Crystal record: PtRh2Cu (Cmmm)

This crystal was built from IrRh2Zn (Cmmm) by replacing Ir by Pt, then replacing Zn by Cu.

We optimised the atoms and lattice with plane-wave r2SCAN in our DFT code, keeping the symmetry. We then ran RPA@r2SCAN (VASP) on the result. For comparison we relaxed it with the hybrid HSE06 (our DFT code) and PBEsol (our DFT code).

Computing times, on virtual CPUs of a shared Intel Xeon server
Method | k-points | One run
r2SCAN (our DFT code) | 8×8×14 | 2.6 min on 1 CPU
PBEsol (our DFT code) | 8×8×14 | 1.8 min on 1 CPU
MS-PBEl (VASP) | 8×8×14 | not given
r2SCAN+SOC (our DFT code) | 8×8×14 | 3.3 min on 2 CPUs
HSE06 (our DFT code) | 7×7×11 | 1.7 min on 4 CPUs
HSE03 (our DFT code) | 7×7×11 | 1.9 min on 4 CPUs
RPA@r2SCAN (VASP) | n/a | not given
PBEsol+DMFT (w2dynamics) | 18×10×10 | not given
One run is the wall time to compute the 4-atom cell from scratch, at fixed geometry with those k-points, plus any analysis of its bands, orbitals and charges, which differs between methods. The RPA's time for a cell covers about twenty starts of its program, on the primitive cell and several k-meshes, which count as one run. DMFT's k-points and times are for primitive cells, which can have fewer atoms, and one run covers its bands and all the iterations of its loop.

The RPA's numerical error is about 5 meV per atom in a crystal with a clear gap and 15 in one without, or at times three times that, so it doesn't resolve smaller differences. The Fermi velocity is from interpolated bands, which at times puts it 10 to 20% too low. HSE06 tends to make a metal's bands too wide and its moments too large, so a GGA is often nearer to measurement. The density of states is a broadened average over interpolated bands, and can be 20% or more from the value at the Fermi level itself.

The crystal is orthorhombic (Cmmm). Its primitive cell in fractional coordinates:
a, b, c = 4.672, 4.672, 2.685 Å; α, β, γ = 90°, 90°, 110.47°
Cu 0 0 0.5
Rh 0 0.5 0
Rh 0.5 0 0
Pt 0.5 0.5 0.5

Property | r2SCAN | HSE06 | PBEsol | RPA@r2SCAN
Formation energy (eV/atom) | 0.019 | 0.012 | 0.038 | −0.002
Volume per atom (Å³) | 13.73 | 13.66 | 13.51 | n/a
Bulk modulus (GPa) | n/a | n/a | 258 | n/a
Density of states at E_F (states/eV per atom) | 1.47 | 0.87 | 1.52 | n/a
Shear modulus (GPa) | n/a | n/a | 106 | n/a
Debye temperature from elasticity (K) | n/a | n/a | 382 | n/a
Highest phonon at Γ (cm⁻¹) | 248 | 239 | 256 | n/a
Mean Fermi velocity (10⁵ m/s) | 3.2 | 4.5 | 3.1 | n/a

It has no band gap in r2SCAN, and the states at the Fermi level are mainly Rh d. It has none in HSE06 or HSE03 either. Dynamical mean-field theory (PBEsol+DMFT in w2dynamics; U = 4.5 eV and J = 0.67 eV on Rh d) describes the paramagnet at 600 K. Such results depend on U and J. The paramagnet is a Fermi liquid. It has a mass enhancement of 1.2 and no large unscreened d moment.

At 0 K, r2SCAN finds no imaginary vibration at the zone centre.